Crystal record: Ge2Sc2S2Te3 (R3m)

Ge2Sc2S2Te3 was derived from Ge2Bi2S2Te3 (R3m; itself made from Ge2Bi2Te5 by substitution) by replacing Bi by Sc.

How was it computed?
The geometry is from r2SCAN+rVV10 (our DFT code, 500 eV cutoff) under symmetry constraints. Single-point runs followed with the hybrid HSE06 (our DFT code). Values from rVV10 (our DFT code) follow a separate relaxation.

Computing times, on virtual CPUs of a shared AMD EPYC server
Method | k-points | One run
r2SCAN+rVV10 (our DFT code) | 7×7×7 | 2.1 min on 1 CPU
rVV10 (our DFT code) | 7×7×7 | 73 s on 1 CPU
OFR2 (VASP) | 7×7×7 | not given
HSE06 (our DFT code) | 4×4×4 | 65 s on 2 CPUs
HISS+SOC (our DFT code) | 4×4×4 | 4.4 min on 8 CPUs
One run is the wall time to compute the 9-atom cell from scratch, at fixed geometry with those k-points, plus any analysis of its bands, orbitals and charges, which differs between methods.

Spin-orbit coupling is left out of the properties listed below, though the crystal holds Te. The formation energy's elemental references include the S8 molecule.

Where are the atoms?
The crystal is trigonal (R3m). Its primitive cell in POSCAR format:
Ge2Sc2S2Te3
1.0
-4.096 0 0
2.048 -3.5472 0
2.048 1.1824 15.6108
S Ge Te Sc
2 2 3 2
Direct
0.9883 0.9942 0.9824
0.2253 0.6126 0.8379
0.8489 0.9245 0.7734
0.0222 0.5111 0.5333
0.7754 0.3877 0.163
0.4195 0.2098 0.6293
0.5884 0.7942 0.3826
0.1846 0.0923 0.2769
0.3475 0.6737 0.0212

What is known of its stability?
At 0 K, r2SCAN+rVV10 finds no imaginary vibration at the zone centre.

What does the calculation predict?
Band gap (eV): r2SCAN+rVV10 gives 0.53, HSE06 gives 0.84, rVV10 gives 0.57
Formation energy (eV/atom): r2SCAN+rVV10 gives −0.952, rVV10 gives −0.882
Volume per atom (Å³): r2SCAN+rVV10 gives 25.20, rVV10 gives 26.50
Bulk modulus (GPa): rVV10 gives 44
Harmonic-mean electron mass (m_e): r2SCAN+rVV10 gives 0.738, rVV10 gives 0.796

In r2SCAN+rVV10 the gap is indirect; the valence edge is mainly S p and Te p; the conduction edge is mainly Sc d. mBJ in the program VASP has no result, as it failed a test of convergence.